Computed properties of SrGaCO2 (P4/mmm)

This crystal was modelled from SrFeCO2 (P4/mmm; itself made from SrFeO3 by substitution) by replacing Fe by Ga.

We optimised the atoms and lattice with plane-wave PBEsol in VASP, keeping the symmetry. For comparison we relaxed it with the machine-learned potential PET-OMat-S.

Computing times, on virtual CPUs of a shared server
Method | k-points | One run
PBEsol (VASP) | 9×9×10 | 57 s on 1 CPU
r2SCAN+rVV10 (VASP) | 9×9×10 | 3.9 min on 2 CPUs
PET-OMat-S | n/a | under 1 s on 1 CPU
One run is the wall time to compute the 5-atom cell from scratch, at fixed geometry with those k-points, plus any analysis of its bands, orbitals and charges, which differs between methods.

A machine-learned potential finds that this structure, once disturbed, distorts and gains at least 635 meV per atom. The density of states is a broadened average over interpolated bands, and can be 20% or more from the value at the Fermi level itself. The formation energy's elemental references include diamond-cubic C.

Property | PBEsol | PET-OMat-S
Formation energy (eV/atom) | −0.648 | n/a
Volume per atom (Å³) | 12.72 | 13.42
Density of states at E_F (states/eV per atom) | 0.65 | n/a

It has no band gap in PBEsol, and the states at the Fermi level are mainly C p and O p.

At 0 K, PET-OMat-S finds almost no stiffness against one strain.

The crystal is tetragonal (P4/mmm). Its primitive cell in POSCAR format:
SrGaCO2
1.0
0 0 4.065
-4.065 0 0
0 -3.8501 0
C O Ga Sr
1 2 1 1
Direct
0.5 0.5 0
0 0.5 0.5
0.5 0 0.5
0.5 0.5 0.5
0 0 0